Bi2SbTe3 (P3m1)

The starting structure is that of BiTe (P-3m1), with 1/3 of the Bi replaced by Sb in one ordered arrangement.

How was it computed?
VASP relaxed the cell in PBE+D3(BJ), with PBE PAW potentials (Sb, Te, Bi_d), a 450 eV cutoff, Gaussian smearing of 0.02 eV.

Computing times, on virtual CPUs of a shared server
Method | k-points | One run
PBE+D3(BJ) (VASP) | 7×7×1 | 5.4 min on 1 CPU
One run is the wall time to compute the 12-atom cell from scratch, at fixed geometry with those k-points, plus any analysis of its bands, orbitals and charges, which differs between methods.

Where are the atoms?
The crystal is trigonal (P3m1). Its primitive cell in POSCAR format:
Bi2SbTe3
1.0
3.7944 0 -2.1907
-3.7944 0 -2.1907
0 23.687 0
Sb Te Bi
2 6 4
Direct
0 0 0.8753
0.6667 0.3333 0.4647
0.6667 0.3333 0.9447
0.3333 0.6667 0.0499
0 0 0.3676
0 0 0.6353
0.3333 0.6667 0.7938
0.6667 0.3333 0.2084
0.6667 0.3333 0.7099
0.3333 0.6667 0.2941
0 0 0.1235
0.3333 0.6667 0.5328

What does the calculation predict?
Property | PBE+D3(BJ)
Formation energy (eV/atom) | −0.172
Volume per atom (Å³) | 32.82

It has no band gap in PBE+D3(BJ).